Relaxed structures: TiNbRu2

Films of TiNbRu2 with (110) faces were cut to different thicknesses. Each has the bulk's composition, and bare surfaces. The in-plane lattice was held at the bulk's, and all atoms relaxed.

The (110) surface of TiNbRu2 (Fm-3m), 8.9 Å film, relaxed in PBE (VASP):
16
Lattice="4.4231 0 0 0 6.2552 0 0 0 19.6401" pbc="T T F"
Nb 2.212 0 6.439
Ti 2.212 3.128 6.438
Ru 0 1.55 6.672
Ru 0 4.705 6.672
Ti 0 0 8.665
Ru 2.212 1.561 8.696
Nb 0 3.128 8.689
Ru 2.212 4.694 8.696
Ru 0 1.566 10.944
Ru 0 4.689 10.944
Nb 2.212 0 10.951
Ti 2.212 3.128 10.975
Ru 2.212 1.578 12.968
Ru 2.212 4.677 12.968
Ti 0 0 13.202
Nb 0 3.128 13.201
